Relaxed structures: MoS2

Biaxial strain was applied to a sheet of MoS2 in its plane. Positive strain is tensile. Only the atoms relaxed in the strained cells.

A sheet of MoS2, -2% biaxial strain in its plane, relaxed in PBE (GPAW):
6
Lattice="-3.1166 0.0178 0 -0.032 -5.6045 0 0 0 16.5447" pbc="T T F"
S -3.094 -1.753 6.524
S -1.552 -4.595 6.896
Mo -1.532 -1.112 8.206
Mo -3.103 -3.348 8.339
S -3.115 -5.47 9.649
S -1.541 -2.707 10.021

A sheet of MoS2, -1% biaxial strain in its plane, relaxed in PBE (GPAW):
6
Lattice="-3.1484 0.018 0 -0.0323 -5.6616 0 0 0 16.5447" pbc="T T F"
S -3.126 -1.771 6.531
S -1.568 -4.641 6.919
Mo -1.548 -1.131 8.203
Mo -3.135 -3.375 8.342
S -3.147 -5.526 9.625
S -1.557 -2.735 10.013

A sheet of MoS2, +1% biaxial strain in its plane, relaxed in PBE (GPAW):
6
Lattice="-3.212 0.0183 0 -0.0329 -5.776 0 0 0 16.5447" pbc="T T F"
S -3.189 -1.807 6.548
S -1.6 -4.732 6.961
Mo -1.579 -1.163 8.198
Mo -3.198 -3.433 8.346
S -3.211 -5.641 9.583
S -1.588 -2.789 9.997

A sheet of MoS2, +2% biaxial strain in its plane, relaxed in PBE (GPAW):
6
Lattice="-3.2438 0.0185 0 -0.0333 -5.8332 0 0 0 16.5447" pbc="T T F"
S -3.22 -1.826 6.557
S -1.615 -4.776 6.98
Mo -1.595 -1.179 8.197
Mo -3.23 -3.463 8.348
S -3.243 -5.699 9.565
S -1.604 -2.816 9.987
